Relaxed structures: Tl2ReBr6

In Tl2ReBr6, one Br atom in 24 (site 1 of 2) was replaced by Se or Te. All runs used one cell of 36 atoms, in which the atoms and the lattice relaxed.

Se substituting for Br (site 1 of 2) in Tl2ReBr6 (C2/m), 1 in 24, spin-polarized, not the ground state, relaxed in r2SCAN+rVV10:
36
Lattice="-0.2025 7.2116 6.0513 -0.2025 -7.2116 6.0513 12.4054 0 -0.2065" pbc="T T T"
Re 0.177 0 0.261
Tl 8.377 0 0.984
Se 1.929 0 1.743
Br 7.035 -5.397 4.449
Br 3.951 -3.576 4.375
Br 10.151 0 4.432
Br 3.951 3.576 4.375
Br 7.035 5.397 4.449
Br 7.046 -1.826 4.481
Br 7.046 1.826 4.481
Tl 10.145 -3.722 4.684
Br 0.838 -1.769 4.666
Tl 3.96 0 4.737
Br 0.838 1.769 4.666
Tl 10.145 3.722 4.684
Br 0.906 -5.45 4.776
Br 0.906 5.45 4.776
Re 5.969 -3.616 5.86
Re 12.188 0 5.89
Re 5.969 3.616 5.86
Tl 8.122 0 7.11
Br 4.857 -5.413 7.233
Br 4.857 5.413 7.233
Br 11.124 -5.41 7.342
Tl 1.892 -3.628 7.296
Br 4.92 -1.837 7.29
Br 11.143 -1.788 7.307
Br 4.92 1.837 7.29
Br 11.143 1.788 7.307
Tl 1.892 3.628 7.296
Br 11.124 5.41 7.342
Br 7.987 -3.645 7.352
Br 7.987 3.645 7.352
Br 1.821 0 7.564
Br 10.034 0 10.542
Tl 3.822 0 10.591

Se substituting for Br (site 1 of 2) in Tl2ReBr6 (C2/m), 1 in 24, spin-polarized, not the ground state, relaxed in rVV10:
36
Lattice="-0.1966 7.2759 6.0481 -0.1966 -7.2759 6.0481 12.5141 0 -0.1907" pbc="T T T"
Re 0.194 0 0.261
Tl 8.439 0 1.034
Se 1.961 0 1.758
Br 7.106 -5.459 4.446
Br 3.978 -3.603 4.373
Br 10.231 0 4.414
Br 3.978 3.603 4.373
Br 7.106 5.459 4.446
Br 7.121 -1.831 4.477
Br 7.121 1.831 4.477
Tl 10.242 -3.755 4.644
Br 0.859 -1.792 4.626
Br 0.859 1.792 4.626
Tl 10.242 3.755 4.644
Br 0.929 -5.484 4.743
Tl 4.047 0 4.71
Br 0.929 5.484 4.743
Re 6.028 -3.651 5.878
Re 12.299 0 5.887
Re 6.028 3.651 5.878
Tl 8.199 0 7.179
Br 4.895 -5.472 7.273
Tl 1.909 -3.617 7.31
Br 4.967 -1.84 7.328
Br 11.245 -1.818 7.327
Br 4.967 1.84 7.328
Br 11.245 1.818 7.327
Tl 1.909 3.617 7.31
Br 4.895 5.472 7.273
Br 11.225 -5.449 7.362
Br 8.078 -3.68 7.388
Br 8.078 3.68 7.388
Br 11.225 5.449 7.362
Br 1.855 0 7.569
Br 10.127 0 10.515
Tl 3.858 0 10.577

Te substituting for Br (site 1 of 2) in Tl2ReBr6 (C2/m), 1 in 24, spin-polarized, not the ground state, relaxed in r2SCAN+rVV10:
36
Lattice="-0.1866 7.2103 6.0758 -0.1866 -7.2103 6.0758 12.4864 0 -0.2112" pbc="T T T"
Re 0.103 0 0.204
Tl 8.426 0 0.971
Te 2.034 0 1.855
Br 3.988 -3.569 4.428
Br 3.988 3.569 4.428
Br 7.087 -5.385 4.461
Br 7.089 -1.813 4.492
Br 10.224 0 4.468
Br 7.089 1.813 4.492
Br 7.087 5.385 4.461
Tl 10.228 -3.708 4.701
Br 0.82 -1.765 4.673
Br 0.82 1.765 4.673
Tl 10.228 3.708 4.701
Br 0.896 -5.437 4.777
Tl 4.07 0 4.844
Br 0.896 5.437 4.777
Re 6.034 -3.607 5.884
Re 12.278 0 5.909
Re 6.034 3.607 5.884
Tl 8.221 0 7.133
Br 4.96 -5.409 7.27
Br 11.174 -5.409 7.34
Tl 1.933 -3.63 7.303
Br 4.992 -1.844 7.345
Br 11.245 -1.787 7.336
Br 4.992 1.844 7.345
Br 11.245 1.787 7.336
Tl 1.933 3.63 7.303
Br 4.96 5.409 7.27
Br 11.174 5.409 7.34
Br 8.066 -3.623 7.357
Br 8.066 3.623 7.357
Br 1.853 0 7.561
Br 10.097 0 10.544
Tl 3.897 0 10.63
